Computed properties of Au4In5Sn3 (R3m)

The starting structure is that of AuIn2 (Fm-3m), with 3/8 of the In replaced by Sn in one ordered arrangement.

The geometry is from r2SCAN (our DFT code, 500 eV cutoff) under symmetry constraints. Values from PBEsol (our DFT code) and the machine-learned potential SevenNet-0 follow a separate relaxation.

Computing times, on virtual CPUs of a shared AMD EPYC server
Method | k-points | One run
r2SCAN (our DFT code) | 7×7×7 | 2.4 min on 2 CPUs
r2SCAN (VASP) | 7×7×7 | not given
PBEsol (our DFT code) | 7×7×7 | 2.5 min on 1 CPU
rSCAN (VASP) | 7×7×7 | not given
TASK (VASP) | 7×7×7 | not given
HSE06 (our DFT code) | 7×7×7 | 2.4 min on 16 CPUs
SevenNet-0 | n/a | under 1 s on 1 CPU
One run is the wall time to compute the 12-atom cell from scratch, at fixed geometry with those k-points, plus any analysis of its bands, orbitals and charges, which differs between methods.

The density of states is a broadened average over interpolated bands, and can be 20% or more from the value at the Fermi level itself.

Property | Method and value
Formation energy (eV/atom) | r2SCAN gives −0.223, PBEsol gives −0.225, SevenNet-0 gives −0.225
Bulk modulus (GPa) | PBEsol gives 74, SevenNet-0 gives 48
Density of states within 0.4 eV of E_F (states/eV per atom) | r2SCAN gives 0.33, PBEsol gives 0.35
Shear modulus (GPa) | PBEsol gives 21, SevenNet-0 gives 6

At 0 K, PBEsol finds no imaginary vibration at the zone centre.

The crystal is trigonal (R3m). Its primitive cell in extended XYZ format, in Å:
12
Lattice="2.3379 4.0493 0 -2.3379 4.0493 0 0 -2.6996 15.3555" pbc="T T T"
In 0 5.399 12.51
In 0 0 14.345
In 0 0 8.614
In 0 5.399 6.751
In 0 0 2.874
Sn 0 2.7 10.543
Sn 0 2.7 4.827
Sn 0 5.399 0.957
Au 0 0 0.005
Au 0 0 11.493
Au 0 2.7 7.68
Au 0 5.399 3.856